MoCo5Si4 (P4/mmm)

This crystal was built from MoRu5Si4 (P4/mmm) by replacing Ru by Co.

Our DFT code relaxed the cell in PBEsol, with our DFT code's soft PAW datasets, plane waves to 420 eV, Gaussian smearing of 0.1 eV. A copy was also relaxed with the machine-learned potential MACE-MPA-0 and r2SCAN (our DFT code).

Computing times, on virtual CPUs of a shared AMD EPYC server
Method | k-points | One run
PBEsol (our DFT code) | 10×10×2 | 54 s on 1 CPU
r2SCAN (our DFT code) | 10×10×2 | 50 s on 1 CPU
MS-B86bl (VASP) | 10×10×2 | not given
MACE-MPA-0 | n/a | under 1 s on 1 CPU
One run is the wall time to compute the 10-atom cell from scratch, at fixed geometry with those k-points, plus any analysis of its bands, orbitals and charges, which differs between methods.

The density of states is a broadened average over interpolated bands, and can be 20% or more from the value at the Fermi level itself. Bulk MoCo5Si4 was computed with parallel spins. At its relaxed geometry under PBEsol, the lower of two antiparallel starts ends within 15 meV per magnetic atom, so the true order is left open.

The crystal is tetragonal (P4/mmm). Its primitive cell in extended XYZ format, in Å:
10
Lattice="2.6768 0 0 0 2.6768 0 0 0 15.0738" pbc="T T T"
Si 0 0 3.18
Si 0 0 11.894
Si 0 0 6.079
Si 0 0 8.995
Mo 0 0 0
Co 1.338 1.338 7.537
Co 1.338 1.338 1.876
Co 1.338 1.338 13.197
Co 1.338 1.338 4.628
Co 1.338 1.338 10.446

Property | Method and value
Formation energy (eV/atom) | PBEsol gives −0.475, MACE-MPA-0 gives −0.409
Spin moment per atom (μB) | PBEsol gives 0.23, r2SCAN gives 0.41
Volume per atom (Å³) | PBEsol gives 10.80, MACE-MPA-0 gives 10.92
Bulk modulus (GPa) | PBEsol gives 250, MACE-MPA-0 gives 252
Density of states at E_F (states/eV per atom) | PBEsol gives 0.66, r2SCAN gives 0.30
Shear modulus (GPa) | PBEsol gives 76, MACE-MPA-0 gives 98

It has no band gap in PBEsol, and the states at the Fermi level are mainly Co d.

At 0 K, PBEsol finds no imaginary vibration at the zone centre.